Relaxed structures from a DFT study of interstitial Mo in BN (F-43m)

They can include metastable forms and reference structures, such as a clean host or a free molecule. Learned potentials proposed many of the starting structures, and made any amorphous part.

A periodic cell (B64MoN64, charge +4), relaxed in DD-RSH-CAM:
129
Lattice="-7.2194 0 7.2194 0 7.2194 7.2194 -7.2194 7.2194 0" pbc="T T T"
B -1.789 0.018 1.8
B -3.576 1.792 1.807
B -5.32 3.595 1.885
B -7.204 5.499 1.875
N -2.686 2.701 2.694
N -4.465 4.507 2.728
N -6.296 6.346 2.732
N -8.103 8.119 2.696
B -5.379 1.784 3.619
B -1.788 1.799 3.58
B -7.182 3.597 3.645
B -3.576 3.602 3.597
B -9.013 5.423 3.639
B -5.386 5.415 3.623
B -10.81 7.215 3.605
B -7.202 7.217 3.603
N -4.471 2.7 4.516
N -6.287 4.504 4.511
N -2.7 4.521 4.466
N -8.101 6.308 4.507
N -4.486 6.312 4.505
N -9.899 8.118 4.508
N -6.297 8.088 4.474
N -8.097 9.925 4.482
B -1.774 3.676 5.266
B -7.205 8.947 5.322
B -3.633 1.736 5.353
B -7.19 1.802 5.415
B -8.998 3.604 5.422
B -5.401 3.598 5.409
B -10.802 5.416 5.403
B -7.198 5.4 5.418
B -3.59 5.424 5.394
B -12.601 7.226 5.395
B -9.012 7.178 5.396
B -5.388 7.197 5.404
N -6.171 9.741 6.118
N -8.178 11.919 6.104
N -6.289 2.702 6.31
N -8.097 4.504 6.312
N -4.493 4.513 6.304
N -9.907 6.302 6.308
N -6.287 6.304 6.311
N -2.698 6.349 6.296
N -11.694 8.124 6.308
N -8.091 8.08 6.301
N -4.468 8.091 6.31
N -9.835 9.969 6.353
B -1.776 5.549 7.14
B -7.185 0.027 7.206
B -8.997 1.809 7.215
B -10.795 3.604 7.214
B -7.198 3.603 7.215
B -3.722 3.613 7.207
B -8.998 5.396 7.214
B -5.402 5.409 7.221
B -12.541 5.501 7.202
B -10.808 7.195 7.208
B -7.182 7.172 7.22
B -3.576 7.222 7.216
B -9.024 8.784 7.217
B -5.322 8.936 7.223
B -12.624 9.018 7.208
Mo -7.034 10.852 7.205
B -9.045 10.612 7.422
N -8.097 2.704 8.112
N -9.906 4.505 8.113
N -6.29 4.506 8.114
N -11.684 6.338 8.118
N -8.094 6.302 8.117
N -4.472 6.301 8.116
N -13.508 8.123 8.112
N -9.923 8.069 8.124
N -6.289 8.101 8.118
N -2.686 8.122 8.114
N -11.713 9.921 8.115
N -4.503 9.926 8.11
N -9.836 11.682 8.069
N -8.096 13.55 8.108
N -8.208 9.748 8.272
N -6.154 11.926 8.309
B -8.997 3.603 9.01
B -10.788 5.409 9.021
B -7.19 5.403 9.016
B -12.608 7.235 9.024
B -8.991 7.175 9.038
B -5.379 7.2 9.035
B -14.419 9.026 9.011
B -10.818 9.01 9.028
B -12.624 10.83 9.02
B -3.636 5.468 9.084
B -7.163 8.918 9.117
B -9.034 10.825 9.249
N -8.094 4.509 9.911
N -9.901 6.31 9.917
N -6.283 6.311 9.916
N -11.704 8.121 9.916
N -8.091 8.086 9.949
N -4.484 8.114 9.922
N -13.508 9.923 9.912
N -6.291 9.917 9.933
N -11.694 11.727 9.912
N -9.9 13.528 9.918
N -9.922 9.913 9.966
N -8.091 11.731 9.952
B -7.186 3.611 10.79
B -8.992 5.427 10.793
B -10.802 7.215 10.823
B -7.183 7.215 10.823
B -12.609 9.015 10.804
B -10.809 10.83 10.844
B -12.602 12.643 10.812
B -8.991 9 10.862
N -8.09 6.353 11.682
N -9.902 8.119 11.726
N -6.283 8.12 11.725
N -11.687 9.919 11.7
N -8.095 9.919 11.733
N -13.499 11.735 11.699
N -9.907 11.727 11.733
N -11.703 13.534 11.721
B -7.174 5.502 12.531
B -12.544 10.836 12.538
B -8.992 7.245 12.611
B -10.789 9.018 12.629
N -8.094 8.124 13.526
N -9.907 9.922 13.53
N -11.723 11.721 13.534
N -13.501 13.553 13.521

A periodic cell (B64MoN64, charge +3, net moment 1 μB), relaxed in DD-RSH-CAM:
129
Lattice="-7.2194 0 7.2194 0 7.2194 7.2194 -7.2194 7.2194 0" pbc="T T T"
B -3.579 1.796 1.803
B -9.004 7.229 1.799
B -5.332 3.612 1.867
B -7.179 5.474 1.866
N -2.682 2.701 2.697
N -4.46 4.508 2.729
N -6.294 6.345 2.731
N -8.101 8.117 2.699
B -5.377 1.786 3.616
B -7.178 3.593 3.64
B -3.581 3.606 3.592
B -9.008 5.416 3.634
B -5.385 5.414 3.618
B -10.807 7.213 3.607
B -7.198 7.216 3.604
B -9.004 9.02 3.589
N -4.472 2.7 4.517
N -6.287 4.503 4.511
N -2.714 4.528 4.452
N -8.099 6.307 4.508
N -4.489 6.316 4.501
N -9.896 8.117 4.512
N -6.293 8.087 4.473
N -8.093 9.933 4.494
B -1.791 3.696 5.264
B -7.178 8.955 5.346
B -7.188 1.799 5.416
B -8.997 3.602 5.422
B -5.401 3.598 5.406
B -10.805 5.408 5.411
B -7.196 5.4 5.417
B -3.598 5.431 5.388
B -12.6 7.218 5.401
B -9.007 7.183 5.402
B -5.385 7.202 5.405
B -10.838 8.97 5.372
N -6.139 9.728 6.136
N -8.241 11.967 6.066
N -6.289 2.701 6.311
N -8.095 4.502 6.314
N -4.501 4.517 6.3
N -9.903 6.301 6.311
N -6.287 6.305 6.312
N -2.715 6.364 6.29
N -11.695 8.12 6.311
N -8.087 8.082 6.31
N -4.463 8.089 6.31
N -9.858 9.979 6.341
B -1.795 5.554 7.12
Mo -7.103 10.92 7.135
B -8.996 1.805 7.216
B -10.798 3.6 7.218
B -7.196 3.601 7.216
B -3.724 3.62 7.201
B -8.997 5.395 7.216
B -5.402 5.412 7.22
B -12.546 5.477 7.236
B -14.405 7.235 7.207
B -10.806 7.194 7.212
B -7.177 7.177 7.225
B -3.582 7.227 7.211
B -12.623 9.014 7.209
B -5.335 8.952 7.202
B -9 8.788 7.252
B -9.055 10.604 7.429
N -8.096 2.702 8.114
N -9.902 4.504 8.115
N -6.289 4.506 8.116
N -11.678 6.341 8.121
N -8.092 6.301 8.119
N -4.472 6.3 8.116
N -13.509 8.12 8.113
N -9.924 8.067 8.127
N -6.286 8.101 8.118
N -2.682 8.119 8.115
N -11.715 9.922 8.114
N -4.493 9.922 8.113
N -9.859 11.694 8.062
N -8.093 13.539 8.102
N -8.211 9.749 8.275
N -6.13 11.907 8.316
B -8.997 3.602 9.013
B -10.787 5.408 9.022
B -7.188 5.403 9.019
B -12.607 7.231 9.023
B -8.989 7.177 9.039
B -5.378 7.203 9.032
B -14.418 9.023 9.014
B -10.817 9.01 9.028
B -12.623 10.829 9.023
B -3.621 5.448 9.069
B -7.162 8.934 9.102
B -9.009 10.789 9.244
N -8.094 4.51 9.913
N -9.9 6.313 9.916
N -6.281 6.309 9.918
N -11.704 8.121 9.916
N -8.089 8.091 9.945
N -4.48 8.112 9.924
N -13.509 9.923 9.915
N -6.287 9.916 9.933
N -11.695 11.725 9.916
N -9.896 13.524 9.919
N -9.925 9.909 9.968
N -8.086 11.722 9.95
B -8.996 5.431 10.789
B -10.801 7.217 10.821
B -7.182 7.221 10.817
B -12.607 9.016 10.808
B -14.406 10.83 10.801
B -10.807 10.826 10.844
B -12.601 12.637 10.82
B -8.989 9 10.86
N -8.093 6.366 11.67
N -9.9 8.121 11.723
N -6.281 8.118 11.727
N -11.68 9.916 11.697
N -8.092 9.917 11.735
N -13.505 11.728 11.71
N -9.904 11.725 11.734
N -11.701 13.53 11.725
B -7.192 5.509 12.527
B -8.996 7.249 12.608
B -10.789 9.016 12.63
B -12.55 10.799 12.562
N -8.093 8.122 13.527
N -9.902 9.92 13.532
N -11.716 11.716 13.539
N -13.506 13.543 13.527

A periodic cell (B64MoN64, charge +2), relaxed in DD-RSH-CAM:
129
Lattice="-7.2194 0 7.2194 0 7.2194 7.2194 -7.2194 7.2194 0" pbc="T T T"
B -1.799 1.75 0.065
B -3.621 1.8 1.823
B -5.403 3.629 1.793
B -1.814 3.611 1.801
B -7.169 5.466 1.757
B -9.004 7.234 1.802
N -2.713 2.711 2.701
N -4.505 4.526 2.694
N -6.29 6.348 2.686
N -8.11 8.139 2.696
B -7.121 3.697 3.524
B -8.947 5.54 3.516
B -3.609 0.025 3.601
B -5.41 1.822 3.602
B -1.802 1.818 3.601
B -3.609 3.62 3.602
B -5.403 5.429 3.594
B -1.815 5.421 3.611
B -7.202 7.248 3.591
B -5.465 9.013 3.6
B -3.649 7.182 3.657
N -4.515 2.719 4.501
N -6.294 4.546 4.485
N -2.713 4.519 4.509
N -4.551 6.29 4.522
N -8.095 6.361 4.482
N -9.926 8.135 4.499
N -6.332 8.113 4.515
N -8.122 9.935 4.505
B -8.768 3.907 5.212
B -5.415 0.017 5.409
B -7.19 1.805 5.417
B -3.609 1.819 5.403
B -5.411 3.619 5.4
B -1.802 3.621 5.404
B -3.62 5.399 5.423
B -10.84 5.471 5.408
B -7.194 5.457 5.39
B -9.024 7.244 5.4
B -5.479 7.167 5.428
B -7.231 9.029 5.412
B -5.463 10.841 5.429
B -1.8 7.157 5.473
B -3.617 8.569 5.873
N -6.325 2.719 6.3
N -8.11 4.549 6.31
N -4.526 4.51 6.315
N -9.929 6.332 6.301
N -6.356 6.299 6.322
N -11.731 8.137 6.302
N -8.131 8.129 6.31
N -9.927 9.94 6.304
N -6.333 9.925 6.327
N -8.11 11.743 6.301
N -2.709 6.271 6.364
N -4.685 7.976 6.465
B -7.196 0.013 7.21
B -5.415 1.813 7.205
B -7.229 3.599 7.215
B -3.609 3.621 7.197
B -12.613 5.429 7.201
B -9.052 5.425 7.218
B -5.441 5.396 7.22
B -10.832 7.235 7.206
B -7.255 7.217 7.224
B -9.024 9.041 7.197
B -7.202 10.851 7.194
B -9.004 12.64 7.208
B -3.626 7.13 7.312
B -5.479 9.014 7.275
B -3.648 10.785 7.259
N -8.13 2.707 8.114
N -9.935 4.501 8.106
N -6.342 4.507 8.113
N -11.717 6.333 8.107
N -8.151 6.318 8.121
N -4.544 6.294 8.146
N -13.522 8.139 8.111
N -9.928 8.138 8.107
N -6.356 8.116 8.141
N -11.737 9.942 8.103
N -4.552 9.918 8.149
N -8.095 9.956 8.079
N -9.911 11.768 8.08
N -6.29 11.754 8.091
N -8.098 13.56 8.099
N -2.708 8.076 8.169
B -8.947 10.924 8.902
B -7.217 1.816 9.014
B -5.438 3.608 8.998
B -10.829 5.423 9.018
B -7.246 5.414 9.027
B -3.601 5.466 8.976
B -12.612 7.241 9.013
B -9.052 7.223 9.015
B -5.441 7.221 9.045
B -10.838 9.034 8.97
B -7.193 9.05 8.985
N -9.863 10.045 9.742
N -8.137 4.517 9.922
N -9.935 6.333 9.939
N -6.342 6.325 9.932
N -8.109 8.13 9.89
N -4.526 8.124 9.929
N -11.706 8.154 9.942
N -13.548 9.938 9.911
N -6.294 9.954 9.893
N -11.761 11.794 9.864
N -8.067 11.799 9.859
N -9.912 13.578 9.89
B -8.772 9.225 10.536
B -10.651 11.172 10.486
B -7.231 3.62 10.821
B -5.439 5.444 10.834
B -7.228 7.226 10.842
N -7.998 10.035 11.622
N -9.86 11.915 11.612
N -8.131 6.325 11.733
N -6.325 8.139 11.72
N -13.548 11.749 11.721
N -11.737 13.555 11.717
N -11.937 9.889 11.774
Mo -10.087 9.854 11.805
N -10.093 7.911 11.976
B -7.217 5.429 12.626
N -8.12 8.13 13.529
N -11.707 11.717 13.506
N -13.522 13.549 13.52
N -10.093 9.683 13.749

A periodic cell (B64MoN64, charge +1, net moment 1 μB), relaxed in DD-RSH-CAM:
129
Lattice="-7.2194 0 7.2194 0 7.2194 7.2194 -7.2194 7.2194 0" pbc="T T T"
B -1.776 1.782 0.025
B -3.561 3.574 0.075
B -3.603 1.819 1.793
B -5.411 3.615 1.803
B -1.792 3.604 1.819
B -7.212 5.421 1.806
B -3.598 5.416 1.818
B -9.011 7.217 1.809
N -2.708 2.706 2.703
N -4.509 4.514 2.704
N -6.312 6.317 2.707
N -8.117 8.118 2.708
B -3.602 0.057 3.57
B -5.42 1.825 3.596
B -1.827 1.79 3.605
B -7.206 3.61 3.613
B -3.611 3.61 3.607
B -0.094 3.582 3.588
B -8.986 5.415 3.611
B -5.41 5.416 3.609
B -1.812 5.417 3.609
B -7.213 7.219 3.605
B -3.598 7.208 3.611
N -4.516 2.709 4.505
N -6.312 4.513 4.511
N -2.714 4.514 4.51
N -8.113 6.318 4.511
N -4.51 6.32 4.51
N -9.936 8.12 4.504
N -6.316 8.122 4.509
N -8.179 9.889 4.503
B -7.204 1.799 5.423
B -3.621 1.803 5.41
B -5.411 3.61 5.416
B -1.838 3.604 5.422
B -7.206 5.414 5.416
B -3.611 5.418 5.417
B -0.091 5.434 5.442
B -9.017 7.23 5.401
B -5.412 7.222 5.411
B -1.792 7.208 5.423
B -7.278 8.982 5.399
B -8.927 3.543 5.483
B -3.562 8.954 5.451
B -5.917 10.774 5.452
B -10.53 5.271 5.759
N -6.306 2.704 6.32
N -8.085 4.5 6.343
N -4.516 4.519 6.315
N -6.32 6.327 6.306
N -2.708 6.321 6.319
N -11.737 8.116 6.302
N -8.141 8.118 6.307
N -4.508 8.121 6.319
N -9.947 9.926 6.318
N -9.859 6.368 6.353
N -6.406 9.867 6.375
N -8.178 11.74 6.354
B -7.204 3.603 7.228
B -3.621 3.616 7.224
B -5.42 5.43 7.203
B -1.826 5.421 7.236
B -14.424 7.212 7.223
B -10.837 7.237 7.23
B -7.226 7.229 7.202
B -3.603 7.233 7.209
B -12.632 9.024 7.222
B -9.043 9.032 7.214
B -5.405 9.03 7.216
B -12.599 5.438 7.262
B -8.974 5.407 7.267
B -7.276 10.847 7.261
N -8.103 2.699 8.134
N -6.344 4.526 8.094
N -11.723 6.339 8.143
N -8.127 6.331 8.113
N -4.513 6.365 8.077
N -13.526 8.119 8.124
N -9.935 8.13 8.114
N -2.695 8.117 8.126
N -6.33 8.156 8.088
N -11.737 9.941 8.129
N -8.14 9.938 8.126
N -4.507 9.924 8.123
N -9.938 11.74 8.125
N -6.315 11.734 8.119
N -8.116 13.535 8.124
N -9.883 4.501 8.163
B -5.419 7.305 8.942
B -5.452 3.655 8.996
B -7.258 5.422 8.988
B -3.604 5.456 8.974
B -12.625 7.219 9.026
B -9.036 7.226 9.02
B -14.425 9.021 9.032
B -10.837 9.016 9.009
B -7.226 9.045 9.017
B -9.016 10.845 9.016
N -11.857 11.916 9.745
N -6.437 6.423 9.821
N -8.138 4.515 9.912
N -9.923 6.319 9.926
N -11.724 8.101 9.905
N -8.128 8.132 9.913
N -4.512 8.17 9.877
N -13.526 9.942 9.94
N -9.861 9.892 9.879
N -6.32 9.938 9.916
N -8.113 11.732 9.925
N -9.924 13.532 9.931
B -5.37 5.808 10.448
B -7.258 7.259 10.824
B -12.602 8.982 10.806
B -8.973 8.979 10.839
B -10.532 10.493 10.973
N -11.861 13.734 11.538
N -8.138 6.331 11.728
N -9.885 8.083 11.742
N -6.346 8.152 11.718
N -11.566 9.714 11.655
N -8.084 9.902 11.744
N -13.842 11.646 11.812
N -9.76 11.65 11.808
Mo -11.824 11.73 11.751
B -5.451 7.253 12.587
N -8.103 8.109 13.544
N -13.523 13.52 13.517
N -9.889 9.894 13.569
N -11.555 11.805 13.756

A periodic cell (B64MoN64), relaxed in DD-RSH-CAM:
129
Lattice="-7.2194 0 7.2194 0 7.2194 7.2194 -7.2194 7.2194 0" pbc="T T T"
B -1.78 1.787 0.019
B -3.572 3.577 0.071
B -3.606 1.819 1.793
B -5.414 3.613 1.804
B -1.791 3.607 1.82
B -7.215 5.418 1.807
B -3.597 5.415 1.818
B -9.009 7.219 1.806
N -2.707 2.708 2.704
N -4.51 4.514 2.705
N -6.313 6.316 2.707
N -8.113 8.121 2.707
B -3.599 0.06 3.567
B -1.822 1.792 3.608
B -7.211 3.609 3.613
B -3.609 3.609 3.607
B -0.083 3.584 3.6
B -8.999 5.41 3.618
B -5.412 5.416 3.61
B -1.808 5.415 3.611
B -7.216 7.218 3.608
B -3.598 7.209 3.611
N -4.514 2.711 4.505
N -6.314 4.513 4.511
N -2.713 4.513 4.511
N -8.116 6.318 4.513
N -4.511 6.319 4.511
N -9.928 8.127 4.503
N -6.321 8.117 4.511
N -8.177 9.887 4.506
B -7.205 1.799 5.417
B -3.616 1.803 5.409
B -5.411 3.61 5.416
B -1.833 3.603 5.423
B -7.211 5.414 5.418
B -3.609 5.418 5.417
B -0.079 5.42 5.439
B -9.022 7.227 5.404
B -5.415 7.222 5.413
B -1.791 7.206 5.419
B -7.275 8.983 5.404
B -8.942 3.555 5.472
B -3.575 8.955 5.451
B -5.881 10.767 5.46
B -10.581 5.283 5.744
N -6.306 2.706 6.318
N -8.087 4.502 6.342
N -4.515 4.519 6.314
N -6.322 6.327 6.307
N -2.707 6.32 6.316
N -11.732 8.119 6.302
N -8.141 8.115 6.31
N -4.511 8.116 6.324
N -9.944 9.926 6.318
N -9.869 6.364 6.356
N -6.4 9.861 6.381
N -8.175 11.737 6.356
B -7.205 3.608 7.227
B -3.617 3.618 7.224
B -5.419 5.434 7.204
B -1.821 5.418 7.234
B -14.42 7.212 7.216
B -10.835 7.236 7.229
B -7.228 7.227 7.207
B -3.606 7.233 7.208
B -12.629 9.026 7.22
B -9.041 9.03 7.217
B -5.41 9.023 7.223
B -12.596 5.434 7.261
B -8.983 5.41 7.261
B -7.273 10.842 7.262
N -8.103 2.702 8.132
N -6.345 4.528 8.091
N -11.724 6.341 8.146
N -8.129 6.329 8.115
N -4.51 6.371 8.067
N -13.524 8.12 8.122
N -9.934 8.13 8.116
N -6.331 8.149 8.095
N -2.695 8.12 8.123
N -11.733 9.942 8.125
N -8.141 9.935 8.13
N -4.51 9.92 8.127
N -9.929 11.742 8.117
N -6.318 11.733 8.124
N -8.112 13.535 8.121
N -9.885 4.503 8.164
B -5.436 3.675 8.996
B -7.251 5.426 8.998
B -3.6 5.458 8.967
B -12.624 7.219 9.026
B -9.034 7.226 9.021
B -5.425 7.29 8.956
B -14.421 9.027 9.031
B -10.835 9.018 9.011
B -7.228 9.04 9.02
B -9.023 10.843 9.021
N -11.844 11.945 9.707
N -6.432 6.41 9.835
N -8.136 4.514 9.917
N -9.922 6.317 9.927
N -11.724 8.098 9.904
N -8.13 8.131 9.916
N -4.509 8.178 9.873
N -13.52 9.946 9.941
N -9.873 9.891 9.886
N -6.322 9.938 9.917
N -8.116 11.731 9.926
N -9.914 13.54 9.923
B -5.33 5.786 10.461
B -7.251 7.249 10.82
B -12.601 8.982 10.81
B -8.984 8.986 10.836
B -5.418 9.042 10.812
B -10.594 10.508 10.963
N -11.841 13.759 11.517
N -8.134 6.325 11.73
N -9.887 8.081 11.741
N -6.345 8.153 11.716
N -11.585 9.694 11.672
N -8.088 9.903 11.742
Mo -11.819 11.743 11.73
N -13.838 11.622 11.832
N -9.761 11.657 11.812
B -5.434 7.249 12.57
N -8.103 8.11 13.541
N -13.517 13.519 13.514
N -9.897 9.896 13.566
N -11.574 11.795 13.769

A periodic cell (B64MoN64, charge -1, net moment 1 μB), relaxed in DD-RSH-CAM:
129
Lattice="-7.2194 0 7.2194 0 7.2194 7.2194 -7.2194 7.2194 0" pbc="T T T"
B -1.778 1.786 0.017
B -5.392 5.401 0.011
B -3.559 3.574 0.069
B -3.608 1.819 1.789
B -5.415 3.613 1.803
B -1.789 3.608 1.823
B -7.21 5.413 1.81
B -9.008 7.216 1.807
N -2.706 2.706 2.703
N -4.507 4.512 2.705
N -6.311 6.316 2.707
N -8.111 8.12 2.707
B -3.601 0.056 3.569
B -1.818 1.793 3.61
B -7.212 3.607 3.609
B -3.607 3.609 3.605
B -0.073 3.584 3.605
B -9 5.406 3.618
B -5.41 5.416 3.607
B -1.807 5.417 3.608
B -7.209 7.221 3.607
N -4.515 2.709 4.504
N -6.313 4.512 4.51
N -2.714 4.513 4.508
N -8.113 6.318 4.511
N -4.509 6.317 4.509
N -9.927 8.127 4.501
N -6.315 8.115 4.508
N -8.173 9.886 4.506
B -7.206 1.797 5.416
B -3.614 1.8 5.409
B -5.411 3.609 5.415
B -1.831 3.605 5.424
B -7.212 5.414 5.417
B -3.608 5.419 5.415
B -0.078 5.424 5.431
B -9.019 7.23 5.406
B -5.413 7.225 5.411
B -1.793 7.208 5.416
B -7.254 8.986 5.411
B -3.579 8.956 5.444
B -8.944 3.554 5.467
B -10.571 5.285 5.728
B -5.994 10.977 5.666
N -6.306 2.704 6.317
N -8.087 4.501 6.341
N -4.515 4.518 6.313
N -6.321 6.324 6.305
N -2.709 6.322 6.316
N -11.731 8.118 6.3
N -8.143 8.111 6.309
N -4.508 8.112 6.322
N -9.945 9.925 6.316
N -9.862 6.368 6.352
N -6.417 9.822 6.375
N -8.195 11.742 6.351
B -7.206 3.607 7.227
B -3.615 3.616 7.224
B -5.42 5.433 7.206
B -1.825 5.414 7.231
B -14.414 7.211 7.212
B -10.834 7.23 7.226
B -7.229 7.228 7.205
B -3.609 7.234 7.206
B -12.627 9.023 7.22
B -9.038 9.03 7.216
B -5.421 9.025 7.209
B -7.24 10.848 7.234
B -8.986 5.41 7.259
N -8.099 2.699 8.134
N -6.346 4.526 8.09
N -11.724 6.335 8.138
N -8.128 6.327 8.114
N -4.511 6.369 8.068
N -13.522 8.12 8.122
N -9.933 8.127 8.113
N -6.333 8.145 8.095
N -2.693 8.119 8.123
N -11.732 9.94 8.124
N -8.146 9.935 8.129
N -4.51 9.92 8.122
N -9.932 11.74 8.118
N -6.316 11.731 8.142
N -8.111 13.534 8.12
N -9.878 4.499 8.169
B -5.436 3.672 9.001
B -10.817 5.415 9.031
B -7.253 5.424 9.001
B -3.604 5.453 8.971
B -12.618 7.215 9.021
B -9.035 7.225 9.019
B -5.431 7.286 8.959
B -14.414 9.027 9.036
B -10.833 9.015 9.011
B -7.231 9.041 9.013
B -9.021 10.837 9.016
N -11.849 11.943 9.705
N -6.433 6.408 9.837
N -8.137 4.512 9.915
N -9.923 6.316 9.924
N -11.723 8.096 9.901
N -8.13 8.13 9.912
N -4.511 8.175 9.872
N -13.516 9.944 9.941
N -9.866 9.887 9.879
N -6.322 9.935 9.916
N -8.116 11.73 9.926
N -9.915 13.538 9.923
B -5.338 5.771 10.479
B -10.816 7.211 10.827
B -7.255 7.248 10.818
B -12.591 8.992 10.825
B -8.986 8.984 10.832
B -5.42 9.039 10.81
B -10.592 10.499 10.959
N -11.842 13.756 11.52
N -8.146 6.336 11.726
N -9.884 8.078 11.741
N -6.346 8.153 11.714
N -11.568 9.685 11.667
N -8.087 9.901 11.74
Mo -11.828 11.709 11.739
N -13.859 11.646 11.809
N -9.758 11.656 11.807
B -5.436 7.247 12.572
N -8.102 8.11 13.541
N -13.521 13.534 13.509
N -9.887 9.892 13.566
N -11.526 11.796 13.769

A periodic cell (B64MoN64, charge -2), relaxed in DD-RSH-CAM:
129
Lattice="-7.2194 0 7.2194 0 7.2194 7.2194 -7.2194 7.2194 0" pbc="T T T"
B -3.536 3.59 0.068
B -3.608 1.826 1.786
B -5.417 3.627 1.794
B -7.204 5.411 1.804
B -9.006 7.215 1.804
N -2.705 2.709 2.702
N -4.509 4.519 2.701
N -6.307 6.309 2.702
N -8.111 8.119 2.701
B -3.596 0.056 3.575
B -1.815 1.797 3.608
B -7.217 3.614 3.612
B -3.612 3.617 3.599
B -0.064 3.582 3.606
B -5.41 5.416 3.598
B -7.205 7.216 3.604
B -5.408 8.957 3.602
B -8.997 5.431 3.656
N -4.514 2.712 4.505
N -6.311 4.516 4.514
N -2.718 4.515 4.506
N -8.092 6.343 4.517
N -4.509 6.319 4.51
N -9.922 8.134 4.505
N -6.328 8.103 4.505
N -8.171 9.891 4.505
B -7.208 1.801 5.417
B -5.412 3.61 5.415
B -1.837 3.606 5.422
B -7.205 5.422 5.424
B -3.61 5.42 5.414
B -0.09 5.434 5.4
B -9.005 7.248 5.423
B -5.413 7.226 5.411
B -10.837 9.016 5.415
B -7.249 8.997 5.412
B -3.582 8.958 5.438
B -8.947 3.588 5.463
B -10.497 5.324 5.742
B -6.027 11.083 5.738
N -6.304 2.705 6.317
N -4.515 4.52 6.317
N -6.313 6.33 6.313
N -2.714 6.325 6.317
N -11.732 8.116 6.305
N -8.13 8.127 6.318
N -4.509 8.117 6.323
N -9.947 9.925 6.319
N -8.213 11.739 6.345
N -8.066 4.509 6.356
N -9.838 6.416 6.382
N -6.427 9.836 6.362
B -5.66 12.24 6.854
B -8.994 1.79 7.226
B -7.201 3.61 7.229
B -3.616 3.612 7.227
B -5.417 5.435 7.212
B -1.827 5.415 7.23
B -14.4 7.195 7.206
B -7.222 7.237 7.215
B -3.61 7.24 7.208
B -12.626 9.009 7.215
B -9.038 9.033 7.23
B -5.423 9.045 7.203
B -8.973 5.424 7.273
B -10.835 7.219 7.267
B -7.271 10.823 7.256
N -8.096 2.697 8.13
N -6.34 4.525 8.096
N -8.112 6.337 8.13
N -4.509 6.371 8.076
N -13.516 8.109 8.112
N -9.914 8.145 8.122
N -2.692 8.123 8.119
N -6.327 8.154 8.102
N -11.732 9.933 8.123
N -8.163 9.93 8.143
N -4.508 9.933 8.117
N -9.935 11.741 8.124
N -8.111 13.53 8.117
N -9.855 4.506 8.178
N -11.637 6.391 8.193
N -6.356 11.694 8.15
B -9.001 3.614 9.042
B -5.438 3.662 8.997
B -7.243 5.426 9.012
B -10.825 5.452 9.011
B -3.602 5.456 8.979
B -12.579 7.184 8.995
B -9.03 7.232 9.032
B -5.426 7.288 8.97
B -14.411 9.016 9.024
B -10.835 8.99 9.004
B -7.231 9.047 9.023
B -9.029 10.845 9.034
N -11.844 11.928 9.705
N -8.13 4.511 9.919
N -9.905 6.32 9.942
N -6.415 6.404 9.851
N -11.732 8.097 9.911
N -8.121 8.135 9.924
N -4.509 8.177 9.878
N -13.525 9.931 9.932
N -9.871 9.87 9.887
N -6.32 9.939 9.922
N -8.127 11.735 9.943
N -9.913 13.546 9.926
B -5.333 5.736 10.512
B -9.028 5.424 10.825
B -10.815 7.212 10.825
B -7.25 7.248 10.824
B -8.986 8.988 10.846
B -5.421 9.042 10.814
B -10.768 10.397 10.835
N -11.816 13.736 11.536
N -8.159 6.338 11.718
N -9.885 8.085 11.746
N -6.34 8.153 11.716
N -11.629 9.643 11.661
N -8.095 9.914 11.739
Mo -11.77 11.668 11.741
N -13.838 11.657 11.783
N -9.714 11.797 11.908
B -9.013 7.212 12.636
B -5.431 7.231 12.584
N -8.1 8.109 13.539
N -13.556 13.533 13.468
N -9.88 9.896 13.556
N -11.432 11.819 13.763
